Trigonal MgScTi from first principles

MgScTi was built from MgScZr (P3m1) by replacing Zr by Ti.

Method
The geometry is from r2SCAN (our DFT code, 500 eV cutoff) under symmetry constraints. Values from PBEsol (our DFT code) follow a separate relaxation.

Computing times, on virtual CPUs of a shared AMD EPYC server
Method | k-points | One run
r2SCAN (our DFT code) | 13×13×5 | 33 s on 1 CPU
PBEsol (our DFT code) | 13×13×5 | 18 s on 1 CPU
revTPSS (VASP) | 13×13×5 | not given
HSE12 (our DFT code) | 11×11×4 | 72 s on 2 CPUs
HSE06 (our DFT code) | 11×11×4 | 69 s on 2 CPUs
PBEsol+DMFT (w2dynamics) | 18×18×6 | not given
One run is the wall time to compute the 3-atom cell from scratch, at fixed geometry with those k-points, plus any analysis of its bands, orbitals and charges, which differs between methods. DMFT's k-points and times are for primitive cells, which can have fewer atoms, and one run covers its bands and all the iterations of its loop.

The plasma energy is the unscreened one, from the bands' slopes on the Fermi surface, which was sampled on a fine grid of its own, and not on the k-mesh. It is not the plasmon's energy, which is shifted by transitions between bands. Among metals that have been measured, Drude fits to optical data mostly come within 10% of such values for simple and noble metals. They are up to about 40% lower for transition metals and their compounds, and lower still for strongly correlated ones. The mean over directions is a root mean square, and can be far from the value in any one direction: here the values in the basal plane and along c differ by a factor of up to 1.9. The resistivity is only the part that phonons cause in a perfect, ordered crystal, by the Boltzmann equation with harmonic phonons and no thermal expansion. In tests, half of 74 compounds measured 1.1 to 2 times r2SCAN's value, or 1.2 to 2.1 times PBEsol's, in part from their defects. A quarter measured more, carbides often several times as much, and a few about a third less than was computed. With a mean free path under about 3 nm a real metal's resistivity begins to saturate. That is left out, and may be why PBEsol puts titanium's and vanadium's about 25% high. Vanadium's is 60% high in r2SCAN, which makes its coupling too strong. The mean over directions is the inverse of the mean conductivity, and is near a polycrystal's value.

Structure
data_MgScTi
_symmetry_space_group_name_H-M 'P3m1'
_symmetry_Int_Tables_number 156
_cell_length_a 3.098
_cell_length_b 3.098
_cell_length_c 7.684
_cell_angle_alpha 90
_cell_angle_beta 90
_cell_angle_gamma 120
loop_
_atom_site_label
_atom_site_fract_x
_atom_site_fract_y
_atom_site_fract_z
Mg1 0.3333 0.6667 0.3529
Sc1 0 0 0.9901
Ti1 0.6667 0.3333 0.6846

Properties
Property | Method and value
Formation energy (eV/atom) | r2SCAN gives 0.095, PBEsol gives 0.093
Volume per atom (Å³) | r2SCAN gives 21.28, PBEsol gives 20.56
Resistivity from phonons at 300 K (mean over directions), in μΩ cm | PBEsol gives 125
Drude plasma energy (mean over directions), in eV | r2SCAN gives 2.10, PBEsol gives 2.20

It has no band gap in r2SCAN, and the states at the Fermi level are mainly Ti d and Sc d. It has none in HSE12 or HSE06 either. Dynamical mean-field theory (PBEsol+DMFT in w2dynamics; U = 3.7 eV and J = 0.57 eV on Ti d) describes the paramagnet at 600 K. Such results depend on U and J. The paramagnet is a Fermi liquid. It has a mass enhancement of 1.2 and no large unscreened d moment.

Stability
At 0 K, r2SCAN finds no imaginary vibration in a supercell of 150 atoms. In r2SCAN it is unstable against its elements.